Relaxed structures: AlSnS2

One point defect at a time was put into AlSnS2: Al vacancy; S-on-Al antisite; S vacancy. The perfect cell has 28 atoms. Its lattice was held, and the atoms relaxed.

AlSnS2 (R-3m), relaxed in PBEsol:
{"group": "R-3m", "cell": {"a": 3.449, "c": 24.195}, "sites": [["Al", "3a", 0, 0, 0], ["S", "6c", 0, 0, 0.3875], ["Sn", "3b", 0, 0, 0.5]]}

A neutral Al vacancy in AlSnS2 (R-3m), 28-atom cell, relaxed in r2SCAN:
{"group": "R-3", "cell": {"a": 9.184, "c": 24.301}, "sites": [["Al", "18f", 0.0464, 0.8039, 0.6629], ["S", "6c", 0, 0, 0.3856], ["S", "18f", 0.0431, 0.8033, 0.0544], ["S", "18f", 0.048, 0.8119, 0.2766], ["Sn", "3b", 0, 0, 0.5], ["Sn", "18f", 0.0238, 0.2963, 0.1993]]}

A neutral Al vacancy in AlSnS2 (R-3m), 28-atom cell, relaxed in PBEsol:
{"group": "R-3", "cell": {"a": 9.125, "c": 24.195}, "sites": [["Al", "18f", 0.046, 0.2421, 0.6633], ["S", "6c", 0, 0, 0.3861], ["S", "18f", 0.0432, 0.2366, 0.0543], ["S", "18f", 0.047, 0.2353, 0.2758], ["Sn", "3b", 0, 0, 0.5], ["Sn", "18f", 0.021, 0.7243, 0.1984]]}

A neutral S-on-Al antisite in AlSnS2 (R-3m), 28-atom cell, relaxed in r2SCAN:
{"group": "R-3", "cell": {"a": 9.184, "c": 24.301}, "sites": [["Al", "18f", 0.0488, 0.8109, 0.6667], ["S", "3a", 0, 0, 0], ["S", "6c", 0, 0, 0.3869], ["S", "18f", 0.0467, 0.8102, 0.0537], ["S", "18f", 0.0499, 0.8102, 0.2798], ["Sn", "3b", 0, 0, 0.5], ["Sn", "18f", 0.0473, 0.8081, 0.169]]}

A neutral S-on-Al antisite in AlSnS2 (R-3m), 28-atom cell, relaxed in PBEsol:
{"group": "R-3", "cell": {"a": 9.125, "c": 24.195}, "sites": [["Al", "18f", 0.0493, 0.2381, 0.6667], ["S", "3a", 0, 0, 0], ["S", "6c", 0, 0, 0.3874], ["S", "18f", 0.0462, 0.2347, 0.054], ["S", "18f", 0.0504, 0.2401, 0.2793], ["Sn", "3b", 0, 0, 0.5], ["Sn", "18f", 0.0472, 0.2389, 0.1686]]}

A neutral S vacancy in AlSnS2 (R-3m), 28-atom cell, relaxed in r2SCAN:
{"group": "R3", "cell": {"a": 9.184, "c": 24.301}, "sites": [["Al", "3a", 0, 0, 0.7113], ["Al", "9b", 0.0521, 0.7872, 0.3869], ["Al", "9b", 0.1381, 0.4273, 0.7136], ["S", "3a", 0, 0, 0.1037], ["S", "9b", 0.0466, 0.8079, 0.995], ["S", "9b", 0.0609, 0.8255, 0.7694], ["S", "9b", 0.1435, 0.4217, 0.3259], ["S", "9b", 0.1507, 0.4388, 0.0964], ["Sn", "3a", 0, 0, 0.2098], ["Sn", "9b", 0.0435, 0.8098, 0.8825], ["Sn", "9b", 0.1483, 0.4338, 0.2131]]}

A neutral S vacancy in AlSnS2 (R-3m), 28-atom cell, relaxed in PBEsol:
{"group": "R3", "cell": {"a": 9.125, "c": 24.195}, "sites": [["Al", "3a", 0, 0, 0.1461], ["Al", "9b", 0.0448, 0.2392, 0.8101], ["Al", "9b", 0.1215, 0.7191, 0.137], ["S", "3a", 0, 0, 0.7533], ["S", "9b", 0.0457, 0.2288, 0.4264], ["S", "9b", 0.0548, 0.2455, 0.1984], ["S", "9b", 0.1413, 0.714, 0.5293], ["S", "9b", 0.1596, 0.7278, 0.7539], ["Sn", "3a", 0, 0, 0.647], ["Sn", "9b", 0.0477, 0.2337, 0.3111], ["Sn", "9b", 0.1428, 0.7103, 0.6415]]}
